Relaxed structures: PbZrO3

Biaxial strain was applied to PbZrO3 in the (001) plane. Positive strain is tensile. The atoms and the rest of the lattice relaxed, so that the only stress is the imposed one.

PbZrO3 (Pbam), +1% biaxial strain in the (001) plane, relaxed in HSE06:
{"group": "Pbam", "cell": {"a": 5.977, "b": 11.911, "c": 8.158}, "sites": [["O", "4e", 0, 0, 0.2328], ["O", "4f", 0, 0.5, 0.2075], ["O", "4g", 0.2215, 0.6527, 0], ["O", "4h", 0.2006, 0.6021, 0.5], ["O", "8i", 0.0313, 0.26, 0.2768], ["Pb", "4g", 0.1825, 0.3741, 0], ["Pb", "4h", 0.1919, 0.3656, 0.5], ["Zr", "8i", 0.2355, 0.1225, 0.2497]]}

PbZrO3 (Pbam), +1% biaxial strain in the (001) plane, relaxed in PBEsol:
{"group": "Pbam", "cell": {"a": 5.934, "b": 11.889, "c": 8.122}, "sites": [["O", "4e", 0, 0, 0.2294], ["O", "4f", 0, 0.5, 0.2044], ["O", "4g", 0.2216, 0.6565, 0], ["O", "4h", 0.1992, 0.5958, 0.5], ["O", "8i", 0.0305, 0.2606, 0.2804], ["Pb", "4g", 0.1923, 0.3758, 0], ["Pb", "4h", 0.2022, 0.3698, 0.5], ["Zr", "8i", 0.2381, 0.1237, 0.2498]]}

PbZrO3 (Pbam), +1% biaxial strain in the (001) plane, relaxed in r2SCAN:
{"group": "Pbam", "cell": {"a": 5.976, "b": 11.946, "c": 8.165}, "sites": [["O", "4e", 0, 0, 0.231], ["O", "4f", 0, 0.5, 0.2052], ["O", "4g", 0.2214, 0.6545, 0], ["O", "4h", 0.199, 0.5985, 0.5], ["O", "8i", 0.0309, 0.2603, 0.2791], ["Pb", "4g", 0.1871, 0.3755, 0], ["Pb", "4h", 0.1966, 0.3679, 0.5], ["Zr", "8i", 0.2363, 0.1232, 0.2497]]}

PbZrO3 (Pbam), +2% biaxial strain in the (001) plane, relaxed in HSE06:
{"group": "Pbam", "cell": {"a": 6.036, "b": 12.029, "c": 8.109}, "sites": [["O", "4e", 0, 0, 0.233], ["O", "4f", 0, 0.5, 0.2088], ["O", "4g", 0.2198, 0.6519, 0], ["O", "4h", 0.2007, 0.6052, 0.5], ["O", "8i", 0.0315, 0.2586, 0.2758], ["Pb", "4g", 0.1767, 0.3731, 0], ["Pb", "4h", 0.1864, 0.3623, 0.5], ["Zr", "8i", 0.2325, 0.1213, 0.2496]]}

PbZrO3 (Pbam), +2% biaxial strain in the (001) plane, relaxed in PBEsol:
{"group": "Pbam", "cell": {"a": 5.993, "b": 12.006, "c": 8.07}, "sites": [["O", "4e", 0, 0, 0.2296], ["O", "4f", 0, 0.5, 0.2057], ["O", "4g", 0.2196, 0.6556, 0], ["O", "4h", 0.199, 0.598, 0.5], ["O", "8i", 0.0294, 0.2593, 0.2796], ["Pb", "4g", 0.1856, 0.3753, 0], ["Pb", "4h", 0.1961, 0.3675, 0.5], ["Zr", "8i", 0.2346, 0.1229, 0.2498]]}

PbZrO3 (Pbam), +2% biaxial strain in the (001) plane, relaxed in r2SCAN:
{"group": "Pbam", "cell": {"a": 6.035, "b": 12.064, "c": 8.112}, "sites": [["O", "4e", 0, 0, 0.231], ["O", "4f", 0, 0.5, 0.2064], ["O", "4g", 0.2194, 0.6537, 0], ["O", "4h", 0.1995, 0.6009, 0.5], ["O", "8i", 0.0302, 0.259, 0.2785], ["Pb", "4g", 0.1807, 0.375, 0], ["Pb", "4h", 0.191, 0.3652, 0.5], ["Zr", "8i", 0.2328, 0.1224, 0.2497]]}

PbZrO3 (Pbam), +3% biaxial strain in the (001) plane, relaxed in HSE06:
{"group": "Pbam", "cell": {"a": 6.095, "b": 12.147, "c": 8.062}, "sites": [["O", "4e", 0, 0, 0.2335], ["O", "4f", 0, 0.5, 0.2098], ["O", "4g", 0.2181, 0.6512, 0], ["O", "4h", 0.2003, 0.6086, 0.5], ["O", "8i", 0.0334, 0.257, 0.2747], ["Pb", "4g", 0.1716, 0.3717, 0], ["Pb", "4h", 0.182, 0.3586, 0.5], ["Zr", "8i", 0.23, 0.1198, 0.2494]]}

PbZrO3 (Pbam), +3% biaxial strain in the (001) plane, relaxed in PBEsol:
{"group": "Pbam", "cell": {"a": 6.052, "b": 12.124, "c": 8.022}, "sites": [["O", "4e", 0, 0, 0.23], ["O", "4f", 0, 0.5, 0.2069], ["O", "4g", 0.2178, 0.6548, 0], ["O", "4h", 0.1988, 0.6008, 0.5], ["O", "8i", 0.0297, 0.2579, 0.2787], ["Pb", "4g", 0.1795, 0.3744, 0], ["Pb", "4h", 0.1908, 0.3646, 0.5], ["Zr", "8i", 0.2314, 0.1219, 0.2497]]}

PbZrO3 (Pbam), +3% biaxial strain in the (001) plane, relaxed in r2SCAN:
{"group": "Pbam", "cell": {"a": 6.094, "b": 12.182, "c": 8.063}, "sites": [["O", "4e", 0, 0, 0.2317], ["O", "4f", 0, 0.5, 0.2074], ["O", "4g", 0.2177, 0.6526, 0], ["O", "4h", 0.1995, 0.6038, 0.5], ["O", "8i", 0.0308, 0.2574, 0.2777], ["Pb", "4g", 0.1744, 0.3746, 0], ["Pb", "4h", 0.1863, 0.3624, 0.5], ["Zr", "8i", 0.2296, 0.1214, 0.2497]]}

PbZrO3 (Pbam), +3% biaxial strain in the (001) plane, other dimensions held, relaxed in HSE06:
{"group": "Pbam", "cell": {"a": 6.095, "b": 12.147, "c": 8.211}, "sites": [["O", "4e", 0, 0, 0.2498], ["O", "4f", 0, 0.5, 0.2491], ["O", "4g", 0.2131, 0.6415, 0], ["O", "4h", 0.213, 0.6408, 0.5], ["O", "8i", 0.0446, 0.2574, 0.2503], ["Pb", "4g", 0.1839, 0.3453, 0], ["Pb", "4h", 0.1845, 0.3449, 0.5], ["Zr", "8i", 0.2409, 0.1134, 0.25]]}

PbZrO3 (Pbam), +3% biaxial strain in the (001) plane, other dimensions held, relaxed in PBEsol:
{"group": "Pbam", "cell": {"a": 6.052, "b": 12.124, "c": 8.177}, "sites": [["O", "4e", 0, 0, 0.2338], ["O", "4f", 0, 0.5, 0.2094], ["O", "4g", 0.2207, 0.6526, 0], ["O", "4h", 0.2021, 0.6062, 0.5], ["O", "8i", 0.0332, 0.2584, 0.2748], ["Pb", "4g", 0.1755, 0.3709, 0], ["Pb", "4h", 0.1872, 0.3609, 0.5], ["Zr", "8i", 0.2335, 0.1206, 0.2495]]}

PbZrO3 (Pbam), +3% biaxial strain in the (001) plane, other dimensions held, relaxed in r2SCAN:
{"group": "Pbam", "cell": {"a": 6.094, "b": 12.182, "c": 8.221}, "sites": [["O", "4e", 0, 0, 0.236], ["O", "4f", 0, 0.5, 0.2114], ["O", "4g", 0.2194, 0.6507, 0], ["O", "4h", 0.202, 0.6113, 0.5], ["O", "8i", 0.0359, 0.258, 0.2723], ["Pb", "4g", 0.1716, 0.3691, 0], ["Pb", "4h", 0.1833, 0.3573, 0.5], ["Zr", "8i", 0.233, 0.1195, 0.2494]]}
